Crystal record: C4H6Se4 (P21/c)

C4H6Se4 was modelled from C4H6S4 (P21/c) by replacing S by Se.

We optimised the atoms and lattice with plane-wave r2SCAN+D3(BJ) in our DFT code, keeping the symmetry. For comparison we relaxed it with the hybrid HSE06+D3(BJ) (our DFT code), rVV10 (our DFT code) and vdW-DF2 (VASP).

Computing times, on virtual CPUs of a shared Intel Xeon server
Method | k-points | One run
r2SCAN+D3(BJ) (our DFT code) | 9×3×4 | 2.7 min on 2 CPUs
rVV10 (our DFT code) | 9×3×4 | 3.4 min on 1 CPU
vdW-DF2 (VASP) | 9×3×4 | not given
r2SCAN+rVV10 (our DFT code) | 9×3×4 | 96 s on 2 CPUs
HSE06+D3(BJ) (our DFT code) | 9×3×4 | 6.6 min on 8 CPUs
One run is the wall time to compute the 28-atom cell from scratch, at fixed geometry with those k-points, plus any analysis of its bands, orbitals and charges, which differs between methods.

The cell's proportions changed by 27% as it relaxed. The formation energy's elemental references include diamond-cubic C. HSE06+D3(BJ) (our DFT code): In tests on layered crystals, this functional made a layer's own lattice about 1% too small, and put the layers about 3% too close. HSE06+D3(BJ) tends to make a metal's bands too wide and its moments too large, so a GGA is often nearer to measurement. vdW-DF2 is the second nonlocal van der Waals functional, made for molecules. The density of states is a broadened average over interpolated bands, and can be 20% or more from the value at the Fermi level itself. A review of the runs doubts the bulk modulus, shear modulus, band gap, density of states, formation energy and volume per atom from r2SCAN+D3(BJ) (our DFT code) and HSE06+D3(BJ) (our DFT code), as the cell's symmetry or starting geometry may have kept it from a lower structure.

Monoclinic, P21/c (No. 14), with a = 3.352 Å, b = 12.665 Å, c = 8.516 Å, β = 98.9°
H 4e (0.527, 0.1962, 0.413), 4e (0.563, 0.0555, 0.385), 4e (0.120, 0.1114, 0.441)
C 4e (0.366, 0.1239, 0.374), 4e (0.073, 0.0056, 0.081)
Se 4e (0.169, 0.1467, 0.150), 4e (0.143, 0.8925, 0.219)

Property | r2SCAN+D3(BJ) | HSE06+D3(BJ) | rVV10 | vdW-DF2
Formation energy (eV/atom) | 0.115 | 0.155 | 0.112 | 0.096
Volume per atom (Å³) | 12.76 | 12.27 | 13.18 | 14.58
Bulk modulus (GPa) | 17 | n/a | 19 | n/a
Density of states within 0.4 eV of E_F (states/eV per atom) | 0.13 | 0.08 | 0.16 | 0.22
Shear modulus (GPa) | 9 | n/a | 8 | n/a
Highest phonon at Γ (cm⁻¹) | n/a | n/a | 3097 | n/a

It has no band gap in r2SCAN+D3(BJ), and the states at the Fermi level are mainly Se p. It has none in HSE06+D3(BJ) either.

At 0 K, rVV10 finds no imaginary vibration at the zone centre. In r2SCAN+D3(BJ) it is unstable against its elements.